Relaxed structures: ZrSnS2Se2

Biaxial strain was applied to ZrSnS2Se2 in the (010) plane. Positive strain is tensile. Indices refer to the conventional cell of the ordered crystal (Cm). The atoms and the rest of the lattice relaxed, so that the only stress is the imposed one.

ZrSnS2Se2 (Cm), -3% biaxial strain in the (010) plane, relaxed in r2SCAN (VASP):
{"group": "Cm", "cell": {"a": 12.744, "b": 7.716, "c": 7.284, "beta": 124.55}, "sites": [["S", "2a", 0.1164, 0, 0.8493], ["S", "2a", 0.1278, 0.5, 0.8655], ["S", "4b", 0.3766, 0.2346, 0.3854], ["Se", "2a", 0.1219, 0.5, 0.3581], ["Se", "2a", 0.1231, 0, 0.3622], ["Se", "4b", 0.3821, 0.2507, 0.8927], ["Sn", "4b", 0.1253, 0.2523, 0.6155], ["Zr", "2a", 0.3537, 0, 0.1268], ["Zr", "2a", 0.389, 0, 0.6511]]}

ZrSnS2Se2 (Cm), -3% biaxial strain in the (010) plane, relaxed in PBEsol (GPAW):
{"group": "Cm", "cell": {"a": 12.543, "b": 7.665, "c": 7.145, "beta": 124.35}, "sites": [["S", "2a", 0.1124, 0, 0.8469], ["S", "2a", 0.1294, 0.5, 0.8699], ["S", "4b", 0.3749, 0.2368, 0.3858], ["Se", "2a", 0.1196, 0.5, 0.3466], ["Se", "2a", 0.1239, 0, 0.3532], ["Se", "4b", 0.3867, 0.2535, 0.9004], ["Sn", "4b", 0.1261, 0.2529, 0.6133], ["Zr", "2a", 0.3498, 0, 0.1279], ["Zr", "2a", 0.3896, 0, 0.6565]]}

ZrSnS2Se2 (Cm), -1.5% biaxial strain in the (010) plane, relaxed in r2SCAN (VASP):
{"group": "Cm", "cell": {"a": 12.941, "b": 7.632, "c": 7.396, "beta": 124.55}, "sites": [["S", "2a", 0.1199, 0, 0.8519], ["S", "2a", 0.1244, 0.5, 0.8607], ["S", "4b", 0.3786, 0.2353, 0.3864], ["Se", "2a", 0.1197, 0.5, 0.3585], ["Se", "2a", 0.1248, 0, 0.3665], ["Se", "4b", 0.3799, 0.2513, 0.8893], ["Sn", "4b", 0.1258, 0.2524, 0.6175], ["Zr", "2a", 0.3554, 0, 0.1284], ["Zr", "2a", 0.3873, 0, 0.6477]]}

ZrSnS2Se2 (Cm), -1.5% biaxial strain in the (010) plane, relaxed in PBEsol (GPAW):
{"group": "Cm", "cell": {"a": 12.737, "b": 7.571, "c": 7.255, "beta": 124.35}, "sites": [["S", "2a", 0.1164, 0, 0.8506], ["S", "2a", 0.1255, 0.5, 0.8651], ["S", "4b", 0.3771, 0.2376, 0.3865], ["Se", "2a", 0.1177, 0.5, 0.3478], ["Se", "2a", 0.1252, 0, 0.3575], ["Se", "4b", 0.3845, 0.2543, 0.8967], ["Sn", "4b", 0.1266, 0.253, 0.6158], ["Zr", "2a", 0.3518, 0, 0.1291], ["Zr", "2a", 0.3872, 0, 0.6518]]}

ZrSnS2Se2 (Cm), +1.5% biaxial strain in the (010) plane, relaxed in r2SCAN (VASP):
{"group": "Cm", "cell": {"a": 13.335, "b": 7.503, "c": 7.622, "beta": 124.55}, "sites": [["S", "2a", 0.1182, 0.5, 0.8514], ["S", "2a", 0.1259, 0, 0.8554], ["S", "4b", 0.3819, 0.2354, 0.3881], ["Se", "2a", 0.1151, 0.5, 0.36], ["Se", "2a", 0.1279, 0, 0.3757], ["Se", "4b", 0.3756, 0.2511, 0.883], ["Sn", "4b", 0.1279, 0.2524, 0.6223], ["Zr", "2a", 0.3577, 0, 0.1309], ["Zr", "2a", 0.3844, 0, 0.6397]]}

ZrSnS2Se2 (Cm), +1.5% biaxial strain in the (010) plane, relaxed in PBEsol (GPAW):
{"group": "Cm", "cell": {"a": 13.125, "b": 7.415, "c": 7.476, "beta": 124.35}, "sites": [["S", "2a", 0.1189, 0.5, 0.8562], ["S", "2a", 0.1233, 0, 0.856], ["S", "4b", 0.3809, 0.2385, 0.3886], ["Se", "2a", 0.1128, 0.5, 0.3487], ["Se", "2a", 0.1286, 0, 0.3666], ["Se", "4b", 0.3796, 0.2549, 0.8895], ["Sn", "4b", 0.1281, 0.2528, 0.6202], ["Zr", "2a", 0.3545, 0, 0.1317], ["Zr", "2a", 0.3845, 0, 0.644]]}

ZrSnS2Se2 (Cm), +3% biaxial strain in the (010) plane, relaxed in r2SCAN (VASP):
{"group": "Cm", "cell": {"a": 13.532, "b": 7.449, "c": 7.734, "beta": 124.55}, "sites": [["S", "2a", 0.3716, 0.5, 0.1433], ["S", "2a", 0.3854, 0, 0.1538], ["S", "4b", 0.1183, 0.2652, 0.613], ["Se", "2a", 0.3717, 0.5, 0.6192], ["Se", "2a", 0.3876, 0, 0.6384], ["Se", "4b", 0.1257, 0.2493, 0.1195], ["Sn", "4b", 0.3679, 0.2472, 0.3713], ["Zr", "2a", 0.1186, 0.5, 0.3703], ["Zr", "2a", 0.1414, 0.5, 0.8675]]}

ZrSnS2Se2 (Cm), +3% biaxial strain in the (010) plane, relaxed in PBEsol (GPAW):
{"group": "Cm", "cell": {"a": 13.319, "b": 7.351, "c": 7.586, "beta": 124.35}, "sites": [["S", "2a", 0.1157, 0.5, 0.852], ["S", "2a", 0.1264, 0, 0.8582], ["S", "4b", 0.3818, 0.2385, 0.3887], ["Se", "2a", 0.11, 0.5, 0.3492], ["Se", "2a", 0.1298, 0, 0.3718], ["Se", "4b", 0.3775, 0.2546, 0.886], ["Sn", "4b", 0.1305, 0.253, 0.6245], ["Zr", "2a", 0.3558, 0, 0.1333], ["Zr", "2a", 0.3828, 0, 0.637]]}

ZrSnS2Se2 (Cm), +3% biaxial strain in the (010) plane, other dimensions held, relaxed in r2SCAN (VASP):
{"group": "Cm", "cell": {"a": 13.532, "b": 7.563, "c": 7.734, "beta": 124.55}, "sites": [["S", "2a", 0.1154, 0.5, 0.8454], ["S", "2a", 0.1283, 0, 0.855], ["S", "4b", 0.3822, 0.2317, 0.3879], ["Se", "2a", 0.1126, 0.5, 0.3625], ["Se", "2a", 0.1287, 0, 0.3819], ["Se", "4b", 0.3738, 0.2479, 0.8803], ["Sn", "4b", 0.1308, 0.2525, 0.6263], ["Zr", "2a", 0.3579, 0, 0.1321], ["Zr", "2a", 0.3835, 0, 0.6341]]}

ZrSnS2Se2 (Cm), +3% biaxial strain in the (010) plane, other dimensions held, relaxed in PBEsol (GPAW):
{"group": "Cm", "cell": {"a": 13.319, "b": 7.483, "c": 7.586, "beta": 124.35}, "sites": [["S", "2a", 0.1166, 0.5, 0.8504], ["S", "2a", 0.126, 0, 0.8554], ["S", "4b", 0.382, 0.2345, 0.3893], ["Se", "2a", 0.11, 0.5, 0.3509], ["Se", "2a", 0.1303, 0, 0.3737], ["Se", "4b", 0.377, 0.2512, 0.886], ["Sn", "4b", 0.1297, 0.2527, 0.6225], ["Zr", "2a", 0.3548, 0, 0.1329], ["Zr", "2a", 0.3849, 0, 0.6412]]}
